Relaxed structures: NbRh

In NbRh, every Rh atom was replaced by Zn, Mo or Ir. Each began in the structure of NbRh, and the atoms and the lattice relaxed within its symmetry.

NbRh (P4/mmm), relaxed in rSCAN (GPAW):
{"group": "P4/mmm", "cell": {"a": 2.849, "c": 3.855}, "sites": [["Nb", "1a", 0, 0, 0], ["Rh", "1d", 0.5, 0.5, 0.5]]}

NbMo (Pm-3m), relaxed in PBEsol (Quantum ESPRESSO):
{"group": "Pm-3m", "cell": {"a": 3.192}, "sites": [["Mo", "1b", 0.5, 0.5, 0.5], ["Nb", "1a", 0, 0, 0]]}

NbMo (Pm-3m), relaxed in AM05 (VASP):
{"group": "Pm-3m", "cell": {"a": 3.19}, "sites": [["Mo", "1b", 0.5, 0.5, 0.5], ["Nb", "1a", 0, 0, 0]]}

NbMo (Pm-3m), relaxed in rSCAN (GPAW):
{"group": "Pm-3m", "cell": {"a": 3.214}, "sites": [["Mo", "1b", 0.5, 0.5, 0.5], ["Nb", "1a", 0, 0, 0]]}

NbMo (P4/mmm), held on the lattice of NbRh, relaxed in PBEsol (Quantum ESPRESSO):
{"group": "P4/mmm", "cell": {"a": 2.828, "c": 3.83}, "sites": [["Mo", "1d", 0.5, 0.5, 0.5], ["Nb", "1a", 0, 0, 0]]}
